Relaxed structures: MgSe

In MgSe, one Mg atom in 27 was replaced by Co or Mo. All runs used one cell of 54 atoms, in which the atoms and the lattice relaxed.

Co substituting for Mg in MgSe (Fm-3m), 1 in 27, spin-polarized, relaxed in r2SCAN:
{"group": "Fm-3m", "cell": {"a": 16.388}, "sites": [["Co", "4a", 0, 0, 0], ["Mg", "24e", 0, 0, 0.3329], ["Mg", "32f", 0.1666, 0.1666, 0.3334], ["Mg", "48h", 0, 0.1661, 0.1661], ["Se", "4b", 0, 0, 0.5], ["Se", "24e", 0, 0, 0.1628], ["Se", "32f", 0.1667, 0.1667, 0.1667], ["Se", "48i", 0, 0.1667, 0.3333]]}

Co substituting for Mg in MgSe (Fm-3m), 1 in 27, spin-polarized, relaxed in PBEsol:
{"group": "Fm-3m", "cell": {"a": 16.31}, "sites": [["Co", "4a", 0, 0, 0], ["Mg", "24e", 0, 0, 0.3327], ["Mg", "32f", 0.1667, 0.1667, 0.3333], ["Mg", "48h", 0, 0.166, 0.166], ["Se", "4b", 0, 0, 0.5], ["Se", "24e", 0, 0, 0.1607], ["Se", "32f", 0.1667, 0.1667, 0.1667], ["Se", "48i", 0, 0.1667, 0.3333]]}

Mo substituting for Mg in MgSe (Fm-3m), 1 in 27, spin-polarized, relaxed in r2SCAN:
{"group": "Fm-3m", "cell": {"a": 16.433}, "sites": [["Mg", "24e", 0, 0, 0.3348], ["Mg", "32f", 0.1669, 0.1669, 0.3331], ["Mg", "48h", 0, 0.1674, 0.1674], ["Mo", "4a", 0, 0, 0], ["Se", "4b", 0, 0, 0.5], ["Se", "24e", 0, 0, 0.1639], ["Se", "32f", 0.1664, 0.1664, 0.1664], ["Se", "48i", 0, 0.1663, 0.3337]]}

Mo substituting for Mg in MgSe (Fm-3m), 1 in 27, spin-polarized, relaxed in PBEsol:
{"group": "Fm-3m", "cell": {"a": 16.346}, "sites": [["Mg", "24e", 0, 0, 0.3345], ["Mg", "32f", 0.167, 0.167, 0.333], ["Mg", "48h", 0, 0.1671, 0.1671], ["Mo", "4a", 0, 0, 0], ["Se", "4b", 0, 0, 0.5], ["Se", "24e", 0, 0, 0.1614], ["Se", "32f", 0.1664, 0.1664, 0.1664], ["Se", "48i", 0, 0.1663, 0.3337]]}
